Cubic In2AuBi from first principles

In2AuBi was modelled from Li2AuBi (F-43m) by replacing Li by In.

Method
We optimised the atoms and lattice with plane-wave PBE in VASP, keeping the symmetry. For comparison we relaxed it with the machine-learned potential PET-OMat-S, r2SCAN (VASP) and PBEsol (GPAW).

Computing times, on virtual CPUs of a shared server
Method | k-points | One run
PBE (VASP) | 9×9×9 | not given
PBEsol (GPAW) | 9×9×9 | 72 s on 2 CPUs
r2SCAN (VASP) | 9×9×9 | not given
PET-OMat-S | n/a | under 1 s on 1 CPU
One run is the wall time to compute the 4-atom cell from scratch, at fixed geometry with those k-points, plus any analysis of its bands, orbitals and charges, which differs between methods.

A machine-learned potential finds that this structure, once disturbed, distorts and gains at least 136 meV per atom.

Properties
Method | Formation energy (eV/atom) | Volume per atom (Å³) | Highest TO phonon at Γ (cm⁻¹)
PBE | 0.032 | 26.04 | 90
PET-OMat-S | 0.045 | 26.24 | 84
r2SCAN | n/a | 25.40 | n/a
PBEsol | n/a | 24.34 | n/a

It has no band gap in PBE.

Stability
At 0 K, PBE finds no imaginary vibration at the zone centre, though PET-OMat-S finds it unstable against strain. In PBE it is unstable against its elements.

Structure
Cubic, F-43m (No. 216), with a = 7.469 Å
In 4d (1/4, 1/4, 3/4), 4b (0, 0, 1/2)
Au 4c (1/4, 1/4, 1/4)
Bi 4a (0, 0, 0)